Computed properties of Zn2PAs3 (Cmc21)

Zn2PAs3 was built from Zn2PN3 (Cmc21) by replacing N by As.

Method
r2SCAN: meta-GGA DFT (VASP), gave the structure
HSE06: hybrid DFT (VASP), at the r2SCAN geometry
PBEsol: plane-wave DFT (GPAW), relaxed for itself

Computing times, on virtual CPUs of a shared AMD EPYC server
Method | k-points | One run
r2SCAN (VASP) | 6×6×6 | not given
r2SCAN (GPAW) | 6×6×6 | 17 min on 8 CPUs
PBEsol (GPAW) | 6×6×6 | 4.6 min on 8 CPUs
PBE0 (VASP) | 3×3×3 | not given
HSE06 (VASP) | 6×6×6 | not given
One run is the wall time to compute the 12-atom cell from scratch, at fixed geometry with those k-points, plus any analysis of its bands, orbitals and charges, which differs between methods. HSE06 (VASP) takes its exact exchange from every second k-point along each axis.

The formation energy's elemental references include orthorhombic P.

Structure
data_Zn2PAs3
_symmetry_space_group_name_H-M 'Cmc21'
_symmetry_Int_Tables_number 36
_cell_length_a 11.777
_cell_length_b 6.795
_cell_length_c 6.471
_cell_angle_alpha 90
_cell_angle_beta 90
_cell_angle_gamma 90
loop_
_atom_site_label
_atom_site_fract_x
_atom_site_fract_y
_atom_site_fract_z
As1 0 0.3358 0.3617
As2 0.3395 0.3188 0.3832
P1 0 0.6587 0.4873
Zn1 0.334 0.3412 0.0069

Zn has 4 As at 2.44 to 2.48 Å.

Properties
Property | r2SCAN | HSE06 | PBEsol
Band gap (eV) | 0.47 | 0.85 | 0.15
Formation energy (eV/atom) | −0.148 | n/a | −0.037
Volume per atom (Å³) | 21.57 | n/a | 21.37
Harmonic-mean electron mass (m_e) | 0.362 | n/a | n/a
Harmonic-mean hole mass (m_e) | 0.14 | n/a | n/a

In r2SCAN the gap is indirect; the valence edge is mainly As p. PBE0 typically makes a semiconductor's gap 0.5 eV too wide. The hybrid PBE0 in the program VASP disagrees on the band gap, giving 1.48 eV.

Stability
At 0 K, the machine-learned potential PET-OMAD-S finds no imaginary vibration at the zone centre.